Relaxed structures: GeSi2O6

The amount of Al in GeSi2O6 was varied, by putting it in place of one Ge atom in cells of 54 and 36 atoms. In each cell the atoms and the lattice relaxed.

Al substituting for Ge in GeSi2O6 (C2), 16.7% Al, spin-polarized, relaxed in PBE (Quantum ESPRESSO):
54
Lattice="8.8605 0 0.0335 -4.4086 7.5155 5.5652 -4.4086 -7.5155 5.5652" pbc="T T T"
O 0.603 -1.634 1.296
O 5.101 0.832 1.285
Si 2.056 -1.174 1.902
Si 6.507 1.338 1.909
O 6.342 -2.179 2.531
O 6.338 2.831 2.542
O 1.848 0.306 2.561
O 2.506 -2.189 3.107
O -1.888 0.322 3.073
O 2.551 2.811 3.074
Si 2.362 -3.69 3.717
Si -2.056 -1.175 3.697
Si 2.366 1.326 3.721
Si -2.053 3.845 3.7
O 3.814 -4.127 4.319
O -0.61 -1.636 4.301
O 3.818 0.858 4.311
O -0.597 3.392 4.287
O -3.185 -6.189 4.877
O 1.254 -3.717 4.922
O -3.167 -1.199 4.897
O 1.282 1.34 4.948
O -3.156 3.819 4.91
O 1.28 6.341 4.862
Ge -4.409 -5.144 5.565
Ge 0.022 -2.659 5.582
Ge -4.409 -0.153 5.565
Ge 0.022 2.381 5.582
Ge -4.409 4.86 5.565
Al 0.022 7.328 5.582
O -1.211 -3.717 6.242
O -1.239 1.34 6.216
O 3.228 -6.189 6.287
O 3.21 -1.199 6.267
O 3.199 3.819 6.254
O -1.237 6.341 6.302
O -3.771 -4.127 6.845
O 0.653 -1.636 6.863
O -3.775 0.858 6.853
O 0.64 3.392 6.877
Si -2.319 -3.69 7.447
Si -2.323 1.326 7.443
Si 2.099 -1.175 7.467
Si 2.096 3.845 7.464
O -2.463 -2.189 8.057
O 1.932 0.322 8.091
O -2.507 2.811 8.09
O -6.299 -2.179 8.633
O -1.804 0.306 8.603
O -6.295 2.831 8.622
Si -2.013 -1.174 9.262
Si -6.464 1.338 9.255
O -0.56 -1.634 9.868
O -5.058 0.832 9.879

Al substituting for Ge in GeSi2O6 (C2), 25% Al, spin-polarized, relaxed in PBE (Quantum ESPRESSO):
36
Lattice="0.0167 5.0134 5.5856 0.0167 -5.0134 5.5856 8.8992 0 0.0255" pbc="T T T"
O 5.143 0.828 1.268
Si 2.068 -1.166 1.901
Si 6.548 1.324 1.893
O 6.364 -2.197 2.533
O 1.861 0.315 2.56
O 2.507 -2.182 3.11
O 6.996 0.314 3.101
Si 6.817 -1.181 3.727
Si 2.37 1.333 3.727
O 8.262 -1.626 4.343
O 3.82 0.865 4.318
O 8.305 3.398 4.317
O 1.227 -3.707 4.893
O 5.697 -1.197 4.918
O 1.277 1.341 4.946
O 5.722 3.841 4.865
Ge 0.017 -2.648 5.586
Ge 4.466 -0.147 5.598
Ge 0.017 2.378 5.586
Al 4.466 4.826 5.598
O 7.706 -3.707 6.303
O 3.236 -1.197 6.279
O 7.656 1.341 6.25
O 3.211 3.841 6.332
O 0.67 -1.626 6.854
O 5.113 0.865 6.879
O 0.628 3.398 6.88
Si 2.115 -1.181 7.47
Si 6.563 1.333 7.47
O 6.426 -2.182 8.087
O 1.937 0.314 8.096
O 7.072 0.315 8.637
O 2.568 -2.197 8.664
Si 6.865 -1.166 9.295
Si 2.385 1.324 9.304
O 3.789 0.828 9.928
